Relaxed structures: MoSeTe

One point defect at a time was put into a sheet of MoSeTe: Te-on-Se antisite (site 1 of 2); Te vacancy (site 2 of 2). The perfect cell has 36 atoms. Its lattice was held, and the atoms relaxed.

A sheet of MoSeTe, relaxed in r2SCAN:
36
Lattice="10.1465 6.1355 0 -10.1465 6.1355 0 0 0 16.9793" pbc="T T F"
Te -6.764 4.516 6.526
Te -3.382 4.516 6.526
Te 0 4.516 6.526
Te 3.382 4.516 6.526
Te 6.764 4.516 6.526
Te 0 10.652 6.526
Se -1.691 1.486 7.337
Se 1.691 1.486 7.337
Se -5.073 7.621 7.337
Se -1.691 7.621 7.337
Se 1.691 7.621 7.337
Se 5.073 7.621 7.337
Mo -5.073 3.875 8.521
Mo -1.691 3.875 8.521
Mo 1.691 3.875 8.521
Mo 5.073 3.875 8.521
Mo -1.691 10.01 8.521
Mo 1.691 10.01 8.521
Mo 0 0.018 8.696
Mo -6.764 6.153 8.696
Mo -3.382 6.153 8.696
Mo 0 6.153 8.696
Mo 3.382 6.153 8.696
Mo 6.764 6.153 8.696
Te -3.382 2.4 10.218
Te 0 2.4 10.218
Te 3.382 2.4 10.218
Te -3.382 8.536 10.218
Te 0 8.536 10.218
Te 3.382 8.536 10.218
Se -8.455 5.511 10.43
Se -5.073 5.511 10.43
Se -1.691 5.511 10.43
Se 1.691 5.511 10.43
Se 5.073 5.511 10.43
Se 8.455 5.511 10.43

A sheet of MoSeTe, relaxed in PBEsol:
36
Lattice="9.9725 6.0667 0 -9.9725 6.0667 0 0 0 16.9793" pbc="T T F"
Te -6.648 4.477 6.523
Te -3.324 4.477 6.523
Te 0 4.477 6.523
Te 3.324 4.477 6.523
Te 6.648 4.477 6.523
Te 0 10.544 6.523
Se -1.662 1.48 7.336
Se 1.662 1.48 7.336
Se -4.986 7.546 7.336
Se -1.662 7.546 7.336
Se 1.662 7.546 7.336
Se 4.986 7.546 7.336
Mo -4.986 3.826 8.521
Mo -1.662 3.826 8.521
Mo 1.662 3.826 8.521
Mo 4.986 3.826 8.521
Mo -1.662 9.893 8.521
Mo 1.662 9.893 8.521
Mo 0 0.02 8.697
Mo -6.648 6.086 8.697
Mo -3.324 6.086 8.697
Mo 0 6.086 8.697
Mo 3.324 6.086 8.697
Mo 6.648 6.086 8.697
Te -3.324 2.364 10.211
Te 0 2.364 10.211
Te 3.324 2.364 10.211
Te -3.324 8.431 10.211
Te 0 8.431 10.211
Te 3.324 8.431 10.211
Se -8.31 5.44 10.44
Se -4.986 5.44 10.44
Se -1.662 5.44 10.44
Se 1.662 5.44 10.44
Se 4.986 5.44 10.44
Se 8.31 5.44 10.44

A neutral Te-on-Se antisite (site 1 of 2) in a sheet of MoSeTe, 36-atom cell, relaxed in r2SCAN:
36
Lattice="10.1465 6.1355 0 -10.1465 6.1355 0 0 0 16.9793" pbc="T T F"
Te -6.755 4.46 6.541
Te -3.395 4.516 6.538
Te 6.777 4.516 6.538
Te -0.023 4.573 6.521
Te 3.405 4.573 6.521
Te -0.009 10.595 6.541
Te 1.691 1.496 7.08
Se -1.704 1.49 7.332
Se -5.06 7.625 7.332
Se -1.702 7.622 7.36
Se 1.691 7.622 7.36
Se 5.084 7.622 7.36
Mo -5.066 3.863 8.547
Mo -1.699 3.884 8.522
Mo 1.691 3.931 8.487
Mo 5.081 3.884 8.522
Mo -1.698 9.998 8.547
Mo 1.691 9.99 8.537
Mo -6.751 6.118 8.692
Mo -3.412 6.154 8.71
Mo -0.012 6.168 8.712
Mo 3.394 6.168 8.712
Mo 6.794 6.154 8.71
Mo -0.013 12.253 8.692
Te -3.362 2.4 10.238
Te 0.023 2.396 10.166
Te 3.359 2.396 10.166
Te -3.403 8.535 10.238
Te -0.007 8.532 10.247
Te 3.389 8.532 10.247
Se -8.455 5.517 10.422
Se -1.702 5.509 10.437
Se 1.691 5.517 10.441
Se 5.084 5.509 10.437
Se -5.078 5.508 10.456
Se 8.46 5.508 10.456

A neutral Te-on-Se antisite (site 1 of 2) in a sheet of MoSeTe, 36-atom cell, relaxed in PBEsol:
36
Lattice="9.9725 6.0667 0 -9.9725 6.0667 0 0 0 16.9793" pbc="T T F"
Te -6.643 4.421 6.539
Te -3.339 4.476 6.534
Te -0.023 4.533 6.519
Te 3.347 4.533 6.519
Te 6.663 4.476 6.534
Te -0.006 10.488 6.539
Te 1.662 1.491 7.079
Se -1.67 1.488 7.331
Se -4.979 7.555 7.331
Se -1.675 7.55 7.355
Se 1.662 7.546 7.358
Se 4.999 7.55 7.355
Mo -4.979 3.814 8.548
Mo -1.672 3.835 8.522
Mo 4.996 3.835 8.522
Mo 1.662 3.883 8.49
Mo -1.669 9.881 8.548
Mo 1.662 9.87 8.541
Mo -6.641 6.052 8.694
Mo -3.354 6.088 8.709
Mo -0.016 6.1 8.713
Mo 3.34 6.1 8.713
Mo 6.678 6.088 8.709
Mo -0.007 12.118 8.694
Te -3.304 2.362 10.229
Te 0.023 2.36 10.161
Te 3.301 2.36 10.161
Te -3.344 8.429 10.229
Te -0.008 8.425 10.241
Te 3.332 8.425 10.241
Se -8.31 5.444 10.437
Se -1.676 5.437 10.448
Se 1.662 5.446 10.449
Se 5.001 5.437 10.448
Se -4.993 5.438 10.463
Se 8.317 5.438 10.463

A neutral Te vacancy (site 2 of 2) in a sheet of MoSeTe, 36-atom cell, relaxed in r2SCAN:
35
Lattice="10.1465 6.1355 0 -10.1465 6.1355 0 0 0 16.9793" pbc="T T F"
Te 0 4.443 6.54
Te -6.773 4.494 6.531
Te 6.773 4.494 6.531
Te -3.465 4.609 6.509
Te 3.465 4.609 6.509
Te 0 10.581 6.531
Se -5.093 7.638 7.338
Se 5.093 7.638 7.338
Se -1.69 1.513 7.401
Se 1.69 1.513 7.401
Se -1.704 7.603 7.357
Se 1.704 7.603 7.357
Mo -1.848 3.904 8.435
Mo 1.848 3.904 8.435
Mo -5.112 3.872 8.547
Mo 5.112 3.872 8.547
Mo -1.694 10.003 8.538
Mo 1.694 10.003 8.538
Mo 0 0.02 8.576
Mo -6.753 6.136 8.704
Mo 0 6.097 8.684
Mo 6.753 6.136 8.704
Mo -3.448 6.163 8.715
Mo 3.448 6.163 8.715
Te -3.309 2.415 10.207
Te 3.309 2.415 10.207
Te 0 8.497 10.208
Te -3.38 8.536 10.253
Te 3.38 8.536 10.253
Se -1.704 5.434 10.391
Se 1.704 5.434 10.391
Se -8.52 5.578 10.393
Se 8.52 5.578 10.393
Se -5.112 5.514 10.469
Se 5.112 5.514 10.469

A neutral Te vacancy (site 2 of 2) in a sheet of MoSeTe, 36-atom cell, relaxed in PBEsol:
35
Lattice="9.9725 6.0667 0 -9.9725 6.0667 0 0 0 16.9793" pbc="T T F"
Te -6.665 4.442 6.525
Te 0 4.404 6.539
Te 6.665 4.442 6.525
Te -3.401 4.554 6.519
Te 3.401 4.554 6.519
Te 0 10.481 6.517
Se -5.007 7.566 7.336
Se 5.007 7.566 7.336
Se -1.672 1.519 7.368
Se 1.672 1.519 7.368
Se -1.671 7.531 7.359
Se 1.671 7.531 7.359
Mo -5.038 3.814 8.546
Mo -1.797 3.848 8.459
Mo 1.797 3.848 8.459
Mo 5.038 3.814 8.546
Mo -1.647 9.882 8.535
Mo 1.647 9.882 8.535
Mo 0 0.046 8.563
Mo 0 6.018 8.7
Mo -6.646 6.065 8.695
Mo -3.37 6.092 8.716
Mo 3.37 6.092 8.716
Mo 6.646 6.065 8.695
Te -3.243 2.374 10.208
Te 3.243 2.374 10.208
Te -3.318 8.428 10.246
Te 0 8.389 10.205
Te 3.318 8.428 10.246
Se -1.681 5.374 10.423
Se 1.681 5.374 10.423
Se -8.379 5.522 10.393
Se 8.379 5.522 10.393
Se -5.023 5.451 10.467
Se 5.023 5.451 10.467
